Crystal record: WTiIr2 (Pmm2)

WTiIr2 was derived from WMoIr2 (Pmm2; itself made from WIr by substitution) by replacing Mo by Ti.

How was it computed?
VASP relaxed the cell in PBEsol, with PBE PAW potentials (Ti_sv, W_sv, Ir), a 500 eV cutoff, Gaussian smearing of 0.1 eV. A copy was also relaxed with the machine-learned potential MACE-MPA-0, r2SCAN (VASP) and PBE (GPAW).

Computing times, on virtual CPUs of a shared server
Method | k-points | One run
PBEsol (VASP) | 13×8×7 | not given
PBE (GPAW) | 13×8×7 | 2.3 min on 2 CPUs
r2SCAN (VASP) | 13×8×7 | not given
MACE-MPA-0 | n/a | under 1 s on 1 CPU
One run is the wall time to compute the 4-atom cell from scratch, at fixed geometry with those k-points, plus any analysis of its bands, orbitals and charges, which differs between methods.

The density of states is a broadened average over interpolated bands, and can be 20% or more from the value at the Fermi level itself. PBEsol: This metal's shear constants change too much with the k-mesh or smearing to give. The Fermi velocity is from interpolated bands, which at times puts it 10 to 20% too low.

Where are the atoms?
The crystal is orthorhombic (Pmm2). Its primitive cell in extended XYZ format, in Å:
4
Lattice="-2.7812 0 0 0 4.4466 0 0 0 -4.7702" pbc="T T T"
Ti 0 0 -3.809
W 0 2.223 -0.868
Ir -1.391 0 -1.538
Ir -1.391 2.223 -3.325

What does the calculation predict?
Property | PBEsol | MACE-MPA-0 | r2SCAN | PBE
Formation energy (eV/atom) | −0.512 | −0.511 | −0.538 | −0.489
Volume per atom (Å³) | 14.75 | 15.07 | 14.94 | 15.17
Bulk modulus (GPa) | 295 | 284 | n/a | n/a
Density of states at E_F (states/eV per atom) | 0.99 | n/a | 0.90 | 1.01
Highest phonon at Γ (cm⁻¹) | 249 | 182 | n/a | n/a
Mean Fermi velocity (10⁵ m/s) | 3.5 | n/a | 3.6 | 3.4

It has no band gap in PBEsol, and the states at the Fermi level are mainly Ti d, Ir d and W d.

What is known of its stability?
At 0 K, PBEsol finds no imaginary vibration at the zone centre.